Trigonal Nb2Co3NiSi6 from first principles

This crystal was modelled from V2Co3NiSi6 (R3m; itself made from CoSi2 by substitution) by replacing V by Nb.

Method
The geometry is from r2SCAN (VASP, 500 eV cutoff) under symmetry constraints. Values from PBEsol (VASP) and the machine-learned potential MACE-MPA-0 follow a separate relaxation.

Computing times, on virtual CPUs of a shared AMD EPYC server
Method | k-points | One run
r2SCAN (VASP) | 9×9×9 | 4.2 min on 16 CPUs
PBEsol (VASP) | 9×9×9 | 2.6 min on 8 CPUs
mBEEF (VASP) | 9×9×9 | 7.6 min on 8 CPUs
MACE-MPA-0 | n/a | under 1 s on 1 CPU
One run is the wall time to compute the 12-atom cell from scratch, at fixed geometry with those k-points, plus any analysis of its bands, orbitals and charges, which differs between methods.

The properties listed below are for a state with no moment on Co or Ni. The density of states is a broadened average over interpolated bands, and can be 20% or more from the value at the Fermi level itself.

Structure
The crystal is trigonal (R3m). Its primitive cell in fractional coordinates:
a, b, c = 3.82, 3.82, 13.311 Å; α, β, γ = 98.25°, 98.25°, 60°
Si 0.9373 0.9373 0.8119
Si 0.3106 0.3106 0.9317
Si 0.1944 0.1944 0.5832
Si 0.5667 0.5667 0.7
Si 0.6837 0.6837 0.0511
Si 0.0569 0.0569 0.1707
Nb 0.4324 0.4324 0.2971
Nb 0.818 0.818 0.4541
Co 0.2532 0.2532 0.7597
Co 0.5082 0.5082 0.5247
Co 0.7415 0.7415 0.2246
Ni 0.9971 0.9971 0.9912

Stability
At 0 K, MACE-MPA-0 finds no imaginary vibration in a supercell of 48 atoms.

Properties
Formation energy (eV/atom): r2SCAN gives −0.324, PBEsol gives −0.435, MACE-MPA-0 gives −0.359
Volume per atom (Å³): r2SCAN gives 13.82, PBEsol gives 13.72, MACE-MPA-0 gives 14.22
Bulk modulus (GPa): MACE-MPA-0 gives 176
Density of states within 0.4 eV of E_F (states/eV per atom): r2SCAN gives 0.34, PBEsol gives 0.38

It has no band gap in r2SCAN, and the states at the Fermi level are mainly Co d and Nb d.